Relaxed structures: BaHfPb2O6

In BaHfPb2O6, every Ba atom was replaced by Ca or Sr. Each began in the structure of BaHfPb2O6, and the atoms and the lattice relaxed within its symmetry.

BaHfPb2O6 (P4mm), unstable to distortion according to a learned potential, relaxed in PBEsol (GPAW):
{"group": "P4mm", "cell": {"a": 4.188, "c": 8.513}, "sites": [["Ba", "1b", 0.5, 0.5, 0.2677], ["Hf", "1a", 0, 0, 0.0032], ["O", "1a", 0, 0, 0.2389], ["O", "1a", 0, 0, 0.7582], ["O", "2c", 0, 0.5, 0.4775], ["O", "2c", 0, 0.5, 0.988], ["Pb", "1a", 0, 0, 0.5094], ["Pb", "1b", 0.5, 0.5, 0.7916]]}

BaHfPb2O6 (P4mm), unstable to distortion according to a learned potential, relaxed in r2SCAN (VASP):
{"group": "P4mm", "cell": {"a": 4.195, "c": 8.514}, "sites": [["Ba", "1b", 0.5, 0.5, 0.2658], ["Hf", "1a", 0, 0, 0.0025], ["O", "1a", 0, 0, 0.2371], ["O", "1a", 0, 0, 0.7589], ["O", "2c", 0, 0.5, 0.4804], ["O", "2c", 0, 0.5, 0.9886], ["Pb", "1a", 0, 0, 0.5088], ["Pb", "1b", 0.5, 0.5, 0.7889]]}

CaHfPb2O6 (P4mm), unstable to distortion according to a learned potential, relaxed in HSE06 (VASP) (doubtful: two programs disagree under PBEsol):
{"group": "P4mm", "cell": {"a": 4.113, "c": 8.589}, "sites": [["Ca", "1b", 0.5, 0.5, 0.306], ["Hf", "1a", 0, 0, 0.0124], ["O", "1a", 0, 0, 0.237], ["O", "1a", 0, 0, 0.7532], ["O", "2c", 0, 0.5, 0.4554], ["O", "2c", 0, 0.5, 0.9827], ["Pb", "1a", 0, 0, 0.5102], ["Pb", "1b", 0.5, 0.5, 0.8052]]}

CaHfPb2O6 (P4mm), unstable to distortion according to a learned potential, relaxed in PBEsol (GPAW) (doubtful: two programs disagree under PBEsol):
{"group": "P4mm", "cell": {"a": 4.113, "c": 8.632}, "sites": [["Ca", "1b", 0.5, 0.5, 0.307], ["Hf", "1a", 0, 0, 0.0134], ["O", "1a", 0, 0, 0.2389], ["O", "1a", 0, 0, 0.7555], ["O", "2c", 0, 0.5, 0.4513], ["O", "2c", 0, 0.5, 0.982], ["Pb", "1a", 0, 0, 0.5125], ["Pb", "1b", 0.5, 0.5, 0.8061]]}

SrHfPb2O6 (P4mm), unstable to distortion according to a learned potential, relaxed in PBEsol (GPAW):
{"group": "P4mm", "cell": {"a": 4.146, "c": 8.563}, "sites": [["Hf", "1a", 0, 0, 0.0091], ["O", "1a", 0, 0, 0.239], ["O", "1a", 0, 0, 0.7582], ["O", "2c", 0, 0.5, 0.4613], ["O", "2c", 0, 0.5, 0.9871], ["Pb", "1a", 0, 0, 0.511], ["Pb", "1b", 0.5, 0.5, 0.8015], ["Sr", "1b", 0.5, 0.5, 0.2843]]}

SrHfPb2O6 (P4mm), unstable to distortion according to a learned potential, relaxed in r2SCAN (VASP):
{"group": "P4mm", "cell": {"a": 4.151, "c": 8.562}, "sites": [["Hf", "1a", 0, 0, 0.0089], ["O", "1a", 0, 0, 0.2371], ["O", "1a", 0, 0, 0.7588], ["O", "2c", 0, 0.5, 0.4636], ["O", "2c", 0, 0.5, 0.9887], ["Pb", "1a", 0, 0, 0.5104], ["Pb", "1b", 0.5, 0.5, 0.7995], ["Sr", "1b", 0.5, 0.5, 0.2806]]}

CaHfPb2O6 (P4mm), held on the lattice of BaHfPb2O6, relaxed in HSE06 (VASP) (doubtful: two programs disagree under PBEsol):
{"group": "P4mm", "cell": {"a": 4.184, "c": 8.478}, "sites": [["Ca", "1b", 0.5, 0.5, 0.3098], ["Hf", "1a", 0, 0, 0.0083], ["O", "1a", 0, 0, 0.2368], ["O", "1a", 0, 0, 0.7523], ["O", "2c", 0, 0.5, 0.4569], ["O", "2c", 0, 0.5, 0.9832], ["Pb", "1a", 0, 0, 0.5056], ["Pb", "1b", 0.5, 0.5, 0.8069]]}

CaHfPb2O6 (P4mm), held on the lattice of BaHfPb2O6, relaxed in PBEsol (GPAW) (doubtful: two programs disagree under PBEsol):
{"group": "P4mm", "cell": {"a": 4.188, "c": 8.51}, "sites": [["Ca", "1b", 0.5, 0.5, 0.3105], ["Hf", "1a", 0, 0, 0.0091], ["O", "1a", 0, 0, 0.2387], ["O", "1a", 0, 0, 0.7543], ["O", "2c", 0, 0.5, 0.4526], ["O", "2c", 0, 0.5, 0.9833], ["Pb", "1a", 0, 0, 0.5072], ["Pb", "1b", 0.5, 0.5, 0.8084]]}

CaHfPb2O6 (P4mm), held on the lattice of BaHfPb2O6, relaxed in r2SCAN (VASP) (doubtful: two programs disagree under PBEsol):
{"group": "P4mm", "cell": {"a": 4.195, "c": 8.51}, "sites": [["Ca", "1b", 0.5, 0.5, 0.3062], ["Hf", "1a", 0, 0, 0.0093], ["O", "1a", 0, 0, 0.237], ["O", "1a", 0, 0, 0.755], ["O", "2c", 0, 0.5, 0.4542], ["O", "2c", 0, 0.5, 0.9851], ["Pb", "1a", 0, 0, 0.5068], ["Pb", "1b", 0.5, 0.5, 0.8072]]}
